Relaxed structures: Sr2TiNbO6

Biaxial strain was applied to Sr2TiNbO6 in the (001) plane. Positive strain is tensile. The atoms and the rest of the lattice relaxed, so that the only stress is the imposed one.

Sr2TiNbO6 (P4/mmm), -3% biaxial strain in the (001) plane, relaxed in r2SCAN:
{"group": "P4/mmm", "cell": {"a": 5.447, "c": 4.054}, "sites": [["Nb", "1d", 0.5, 0.5, 0.5], ["O", "1a", 0, 0, 0], ["O", "1c", 0.5, 0.5, 0], ["O", "4k", 0.2477, 0.2477, 0.5], ["Sr", "2f", 0, 0.5, 0], ["Ti", "1b", 0, 0, 0.5]]}

Sr2TiNbO6 (P4/mmm), -3% biaxial strain in the (001) plane, relaxed in PBEsol:
{"group": "P4/mmm", "cell": {"a": 5.422, "c": 4.033}, "sites": [["Nb", "1d", 0.5, 0.5, 0.5], ["O", "1a", 0, 0, 0], ["O", "1c", 0.5, 0.5, 0], ["O", "4k", 0.2475, 0.2475, 0.5], ["Sr", "2f", 0, 0.5, 0], ["Ti", "1b", 0, 0, 0.5]]}

Sr2TiNbO6 (P4/mmm), -1.5% biaxial strain in the (001) plane, relaxed in r2SCAN:
{"group": "P4/mmm", "cell": {"a": 5.531, "c": 4.018}, "sites": [["Nb", "1d", 0.5, 0.5, 0.5], ["O", "1a", 0, 0, 0], ["O", "1c", 0.5, 0.5, 0], ["O", "4k", 0.2483, 0.2483, 0.5], ["Sr", "2f", 0, 0.5, 0], ["Ti", "1b", 0, 0, 0.5]]}

Sr2TiNbO6 (P4/mmm), -1.5% biaxial strain in the (001) plane, relaxed in PBEsol:
{"group": "P4/mmm", "cell": {"a": 5.506, "c": 3.999}, "sites": [["Nb", "1d", 0.5, 0.5, 0.5], ["O", "1a", 0, 0, 0], ["O", "1c", 0.5, 0.5, 0], ["O", "4k", 0.248, 0.248, 0.5], ["Sr", "2f", 0, 0.5, 0], ["Ti", "1b", 0, 0, 0.5]]}

Sr2TiNbO6 (P4/mmm), +1.5% biaxial strain in the (001) plane, relaxed in r2SCAN:
{"group": "P4/mmm", "cell": {"a": 5.7, "c": 3.954}, "sites": [["Nb", "1d", 0.5, 0.5, 0.5], ["O", "1a", 0, 0, 0], ["O", "1c", 0.5, 0.5, 0], ["O", "4k", 0.2496, 0.2496, 0.5], ["Sr", "2f", 0, 0.5, 0], ["Ti", "1b", 0, 0, 0.5]]}

Sr2TiNbO6 (P4/mmm), +1.5% biaxial strain in the (001) plane, relaxed in PBEsol:
{"group": "P4/mmm", "cell": {"a": 5.674, "c": 3.937}, "sites": [["Nb", "1d", 0.5, 0.5, 0.5], ["O", "1a", 0, 0, 0], ["O", "1c", 0.5, 0.5, 0], ["O", "4k", 0.2493, 0.2493, 0.5], ["Sr", "2f", 0, 0.5, 0], ["Ti", "1b", 0, 0, 0.5]]}

Sr2TiNbO6 (P4/mmm), +3% biaxial strain in the (001) plane, relaxed in r2SCAN:
{"group": "P4/mmm", "cell": {"a": 5.784, "c": 3.926}, "sites": [["Nb", "1d", 0.5, 0.5, 0.5], ["O", "1a", 0, 0, 0], ["O", "1c", 0.5, 0.5, 0], ["O", "4k", 0.2505, 0.2505, 0.5], ["Sr", "2f", 0, 0.5, 0], ["Ti", "1b", 0, 0, 0.5]]}

Sr2TiNbO6 (P4/mmm), +3% biaxial strain in the (001) plane, relaxed in PBEsol:
{"group": "P4/mmm", "cell": {"a": 5.758, "c": 3.911}, "sites": [["Nb", "1d", 0.5, 0.5, 0.5], ["O", "1a", 0, 0, 0], ["O", "1c", 0.5, 0.5, 0], ["O", "4k", 0.2501, 0.2501, 0.5], ["Sr", "2f", 0, 0.5, 0], ["Ti", "1b", 0, 0, 0.5]]}

Sr2TiNbO6 (P4/mmm), +3% biaxial strain in the (001) plane, other dimensions held, relaxed in r2SCAN:
{"group": "P4/mmm", "cell": {"a": 5.784, "c": 3.985}, "sites": [["Nb", "1d", 0.5, 0.5, 0.5], ["O", "1a", 0, 0, 0], ["O", "1c", 0.5, 0.5, 0], ["O", "4k", 0.2506, 0.2506, 0.5], ["Sr", "2f", 0, 0.5, 0], ["Ti", "1b", 0, 0, 0.5]]}

Sr2TiNbO6 (P4/mmm), +3% biaxial strain in the (001) plane, other dimensions held, relaxed in PBEsol:
{"group": "P4/mmm", "cell": {"a": 5.758, "c": 3.967}, "sites": [["Nb", "1d", 0.5, 0.5, 0.5], ["O", "1a", 0, 0, 0], ["O", "1c", 0.5, 0.5, 0], ["O", "4k", 0.2502, 0.2502, 0.5], ["Sr", "2f", 0, 0.5, 0], ["Ti", "1b", 0, 0, 0.5]]}
